Relaxed structures: LaYO3

Biaxial strain was applied to LaYO3 in the (10-10) plane. Positive strain is tensile. The atoms and the rest of the lattice relaxed, so that the only stress is the imposed one.

LaYO3 (P3m1), -0.5% biaxial strain in the (10-10) plane, relaxed in PBEsol (VASP):
{"group": "Cm", "cell": {"a": 6.588, "b": 3.76, "c": 5.882, "beta": 90.36}, "sites": [["La", "2a", 0.4985, 0.5, 0.2315], ["O", "2a", 0.0001, 0, 0.6647], ["O", "2a", 0.1676, 0.5, 0.3661], ["O", "2a", 0.3311, 0, 0.9978], ["Y", "2a", 0.1693, 0.5, 0.74]]}

LaYO3 (P3m1), -0.5% biaxial strain in the (10-10) plane, relaxed in PBE (GPAW):
{"group": "Cm", "cell": {"a": 6.647, "b": 3.793, "c": 6.019, "beta": 90.45}, "sites": [["La", "2a", 0.4983, 0.5, 0.2308], ["O", "2a", 0.0004, 0, 0.6656], ["O", "2a", 0.1676, 0.5, 0.368], ["O", "2a", 0.3305, 0, 0.9995], ["Y", "2a", 0.1699, 0.5, 0.7361]]}

LaYO3 (P3m1), -1% biaxial strain in the (10-10) plane, relaxed in PBEsol (VASP):
{"group": "Cm", "cell": {"a": 6.633, "b": 3.741, "c": 5.852, "beta": 90.72}, "sites": [["La", "2a", 0.4971, 0.5, 0.2313], ["O", "2a", 0.0002, 0, 0.6652], ["O", "2a", 0.1686, 0.5, 0.3655], ["O", "2a", 0.3287, 0, 0.9977], ["Y", "2a", 0.172, 0.5, 0.7404]]}

LaYO3 (P3m1), -1% biaxial strain in the (10-10) plane, relaxed in PBE (GPAW):
{"group": "Cm", "cell": {"a": 6.695, "b": 3.774, "c": 5.988, "beta": 90.88}, "sites": [["La", "2a", 0.4967, 0.5, 0.2309], ["O", "2a", 0.0007, 0, 0.6658], ["O", "2a", 0.1686, 0.5, 0.3675], ["O", "2a", 0.3276, 0, 0.9993], ["Y", "2a", 0.1731, 0.5, 0.7366]]}

LaYO3 (P3m1), -1.5% biaxial strain in the (10-10) plane, relaxed in PBEsol (VASP):
{"group": "Cm", "cell": {"a": 6.679, "b": 3.723, "c": 5.823, "beta": 91.05}, "sites": [["La", "2a", 0.4958, 0.5, 0.2311], ["O", "2a", 0.0003, 0, 0.6657], ["O", "2a", 0.1696, 0.5, 0.3648], ["O", "2a", 0.3266, 0, 0.9976], ["Y", "2a", 0.1745, 0.5, 0.7408]]}

LaYO3 (P3m1), -1.5% biaxial strain in the (10-10) plane, relaxed in PBE (GPAW):
{"group": "Cm", "cell": {"a": 6.743, "b": 3.754, "c": 5.958, "beta": 91.27}, "sites": [["La", "2a", 0.4952, 0.5, 0.231], ["O", "2a", 0.0009, 0, 0.666], ["O", "2a", 0.1695, 0.5, 0.3669], ["O", "2a", 0.3252, 0, 0.999], ["Y", "2a", 0.1759, 0.5, 0.737]]}

LaYO3 (P3m1), -1.5% biaxial strain in the (10-10) plane, relaxed in r2SCAN (VASP):
{"group": "Cm", "cell": {"a": 6.721, "b": 3.744, "c": 5.9, "beta": 91.12}, "sites": [["La", "2a", 0.4956, 0.5, 0.2321], ["O", "2a", 0.0004, 0, 0.6654], ["O", "2a", 0.1695, 0.5, 0.3654], ["O", "2a", 0.3262, 0, 0.9968], ["Y", "2a", 0.1749, 0.5, 0.7403]]}

LaYO3 (P3m1), -1.5% biaxial strain in the (10-10) plane, relaxed in LDA (CP2K):
{"group": "Cm", "cell": {"a": 6.647, "b": 3.705, "c": 5.768, "beta": 90.98}, "sites": [["La", "2a", 0.496, 0.5, 0.2304], ["O", "2a", 0.0002, 0, 0.667], ["O", "2a", 0.1698, 0.5, 0.3664], ["O", "2a", 0.3264, 0, 0.995], ["Y", "2a", 0.1743, 0.5, 0.7412]]}

LaYO3 (P3m1), -1.5% biaxial strain in the (10-10) plane, other dimensions held, relaxed in PBEsol (VASP):
{"group": "Cm", "cell": {"a": 6.546, "b": 3.723, "c": 5.823, "beta": 90.0}, "sites": [["La", "2a", 0.4988, 0.5, 0.2309], ["O", "2a", 0.168, 0.5, 0.366], ["O", "2a", 0.3312, 0, 0.996], ["O", "2a", 0.4998, 0.5, 0.6647], ["Y", "2a", 0.1689, 0.5, 0.7423]]}

LaYO3 (P3m1), -1.5% biaxial strain in the (10-10) plane, other dimensions held, relaxed in PBE (GPAW):
{"group": "Cm", "cell": {"a": 6.602, "b": 3.754, "c": 5.959, "beta": 90.0}, "sites": [["La", "2a", 0.4987, 0.5, 0.2308], ["O", "2a", 0.168, 0.5, 0.368], ["O", "2a", 0.3309, 0, 0.9972], ["O", "2a", 0.4999, 0.5, 0.6652], ["Y", "2a", 0.1691, 0.5, 0.7388]]}
